Relaxed structures: YScSi2O7

In YScSi2O7, every Y atom was replaced by Ga, In or La. Each began in the structure of YScSi2O7, and the atoms and the lattice relaxed within its symmetry.

LaScSi2O7 (C2), held on the lattice of YScSi2O7, relaxed in PBEsol (VASP):
{"group": "C2", "cell": {"a": 6.689, "b": 8.673, "c": 4.695, "beta": 101.63}, "sites": [["La", "2a", 0, 0.7171, 0], ["O", "2b", 0, 0.9385, 0.5], ["O", "4c", 0.1234, 0.5038, 0.27], ["O", "4c", 0.1991, 0.1576, 0.2379], ["O", "4c", 0.2235, 0.3555, 0.7734], ["Sc", "2a", 0, 0.3152, 0], ["Si", "4c", 0.2193, 0.9977, 0.4222]]}
